Crystal record: MgZnPbMnO6 (R3)

MgZnPbMnO6 was modelled from Mg2PbMnO6 (R3) by replacing 50% of the Mg by Zn in an ordered pattern.

VASP relaxed the cell in PBEsol, with PBE PAW potentials (O, Mg, Mn_pv, Zn, Pb_d), a 520 eV cutoff, Gaussian smearing of 0.02 eV. That geometry also served for the hybrid HSE06 (VASP). A copy was also relaxed with PBEsol+U (Quantum ESPRESSO; U = 4 eV on Mn 3d and 6 eV on Zn 3d with ortho-atomic projectors).

Computing times, on virtual CPUs of a shared Intel Xeon server
Method | k-points | One run
PBEsol (VASP) | 6×6×6 | not given
PBEsol+U (Quantum ESPRESSO) | 6×6×6 | 1.9 min on 8 CPUs
r2SCAN (GPAW) | 6×6×6 | not given
DD-RSH-CAM (VASP) | 3×3×3 | not given
HSE06 (VASP) | 3×3×3 | not given
PBEsol+DMFT (w2dynamics) | 8×8×8 | not given
One run is the wall time to compute the 10-atom cell from scratch, at fixed geometry with those k-points, plus any analysis of its bands, orbitals and charges, which differs between methods. One run of DD-RSH-CAM (VASP) leaves out the run for its permittivity. DMFT's k-points and times are for primitive cells, which can have fewer atoms, and one run covers its bands and all the iterations of its loop.

Spin-orbit coupling is left out of the properties listed below, though the crystal holds Pb. The formation energy's elemental references include antiferromagnetic fcc Mn. Bulk MgZnPbMnO6 was computed with parallel spins. At its relaxed geometry under PBEsol, one antiparallel start ends within 15 meV per magnetic atom, so the true order is left open.

The crystal is trigonal, R3 (No. 146, hexagonal axes), with a = 5.223 Å, c = 13.769 Å. Its sites are O 9b (0.3099, 0.3401, 0.1115), 9b (0.0596, 0.3814, 0.2702); Zn 3a (0, 0, 0.2179); Mg 3a (0, 0, 0.7186); Mn 3a (0, 0, 0.5096); Pb 3a (0, 0, 0.0018).

Method | Band gap (eV) | Formation energy (eV/atom) | Spin moment per atom (μB) | Volume per atom (Å³)
PBEsol | 0.78 | −1.632 | 0.30 | 10.84
HSE06 | 2.53 | n/a | 0.30 | n/a
PBEsol+U | 1.23 | n/a | 0.30 | 10.92

In PBEsol the valence edge is mainly Mn d and O p; the conduction edge is mainly Mn d and O p. Dynamical mean-field theory (PBEsol+DMFT in w2dynamics; U = 6.8 eV and J = 0.76 eV on Mn d; a static U of 8 eV on O p) describes the paramagnet at 600 K. Such results depend on U and J, and a gap is typically 0.6 eV off. The paramagnet is an insulator, whose states are 33% Mn d just below the gap and 42% just above. It has a gap of about 1.8 eV and unscreened d moments of up to 3.0 μB.

At 0 K, PBEsol finds no imaginary vibration at the zone centre. Its PBEsol energy of mixing from Mg2PbMnO6 and Zn2PbMnO6 in the R3 structure is +7 meV/atom.